Crystal record: Cd4SSeTe2 (C2/m)

Cd4SSeTe2 was built from Ge4SSeTe2 (C2/m; itself made from Ge2SeTe by substitution) by replacing Ge by Cd.

The geometry is from LDA (VASP, 500 eV cutoff) under symmetry constraints. Values from the machine-learned potential SevenNet-0 follow a separate relaxation.

Computing times, on virtual CPUs of a shared server
Method | k-points | One run
LDA (VASP) | 11×11×6 | 3 min on 8 CPUs
SevenNet-0 | n/a | under 1 s on 1 CPU
One run is the wall time to compute the 8-atom cell from scratch, at fixed geometry with those k-points, plus any analysis of its bands, orbitals and charges, which differs between methods.

A machine-learned potential finds that this structure, once disturbed, distorts and gains at least 30 meV per atom. The density of states is a broadened average over interpolated bands, and can be 20% or more from the value at the Fermi level itself. The formation energy's elemental references include the S8 molecule.

Formation energy (eV/atom): LDA gives −0.357, SevenNet-0 gives −0.381
Volume per atom (Å³): LDA gives 23.34, SevenNet-0 gives 25.63
Bulk modulus (GPa): SevenNet-0 gives 54
Density of states at E_F (states/eV per atom): LDA gives 0.29

It has no band gap in LDA.

At 0 K, SevenNet-0 finds it unstable, with imaginary vibration at the zone centre (down to 47i cm⁻¹).

The crystal is monoclinic (C2/m). Its primitive cell in extended XYZ format, in Å:
8
Lattice="6.8027 -2.0045 0.0237 6.8027 2.0045 0.0237 -1.2146 0 6.8435" pbc="T T T"
S -0.607 0 3.422
Cd 7.86 0 2.621
Cd 4.531 0 4.27
Cd 0.52 0 5.914
Cd 11.871 0 0.977
Se 6.803 0 0.024
Te 9.305 0 5.154
Te 3.086 0 1.737